Relaxed structures: K2Pb3C3O9F2

Sheets with different numbers of (0001) layers were taken from layered K2Pb3C3O9F2, stacked as in the bulk. Each sheet stands free in vacuum, and its atoms and in-plane lattice relaxed.

K2Pb3C3O9F2 (P63/mmc), relaxed in PBE+D3(BJ) (GPAW):
{"group": "P6_3/mmc", "cell": {"a": 5.319, "c": 23.315}, "sites": [["C", "2b", 0, 0, 0.25], ["C", "4e", 0, 0, 0.065], ["F", "4f", "1/3", "2/3", 0.1459], ["K", "4f", "1/3", "2/3", 0.6531], ["O", "6h", 0.1408, 0.2817, 0.75], ["O", "12k", 0.1408, 0.2816, 0.5647], ["Pb", "2c", "1/3", "2/3", 0.25], ["Pb", "4f", "1/3", "2/3", 0.0476]]}

A sheet of K2Pb3C3O9F2 (P63/mmc), 1 layer, relaxed in PBE+D3(BJ) (GPAW):
19
Lattice="5.2889 0 0 -2.6444 4.5803 0 0 0 22.4401" pbc="T T F"
Pb 0 3.054 6.505
C 0 0 6.886
O 1.123 0.648 6.877
O 4.166 0.648 6.877
O 2.644 3.284 6.877
F 0 3.054 8.766
K 2.644 1.527 8.924
C 0 0 11.22
O 1.123 0.649 11.22
O 4.166 0.649 11.22
Pb 0 3.054 11.22
O 2.644 3.283 11.22
K 2.644 1.527 13.516
F 0 3.054 13.675
C 0 0 15.554
O 1.123 0.648 15.563
O 4.166 0.648 15.563
O 2.644 3.284 15.563
Pb 0 3.054 15.935

A sheet of K2Pb3C3O9F2 (P63/mmc), 2 layers, relaxed in PBE+D3(BJ) (GPAW):
38
Lattice="5.3025 0 0 -2.6512 4.5921 0 0 0 34.0972" pbc="T T F"
Pb 0 3.061 6.479
C 0 0 6.863
O 1.123 0.648 6.854
O 4.179 0.648 6.854
O 2.651 3.295 6.854
F 0 3.061 8.73
K 2.651 1.531 8.898
C 0 0 11.217
O 1.123 0.649 11.217
O 4.179 0.649 11.217
Pb 0 3.061 11.194
O 2.651 3.295 11.217
K 2.651 1.531 13.462
F 0 3.061 13.617
C 0 0 15.526
O 1.123 0.648 15.532
O 4.179 0.648 15.532
O 2.651 3.295 15.532
Pb 0 3.061 15.923
Pb 2.651 1.531 18.174
C 0 0 18.571
O 0 1.297 18.565
O -1.528 3.944 18.565
O 1.528 3.944 18.565
F 2.651 1.531 20.48
K 0 3.061 20.635
C 0 0 22.88
O 0 1.297 22.88
Pb 2.651 1.531 22.903
O -1.528 3.943 22.88
O 1.528 3.943 22.88
K 0 3.061 25.2
F 2.651 1.531 25.367
C 0 0 27.235
O 0 1.297 27.243
O -1.528 3.944 27.243
O 1.528 3.944 27.243
Pb 2.651 1.531 27.618
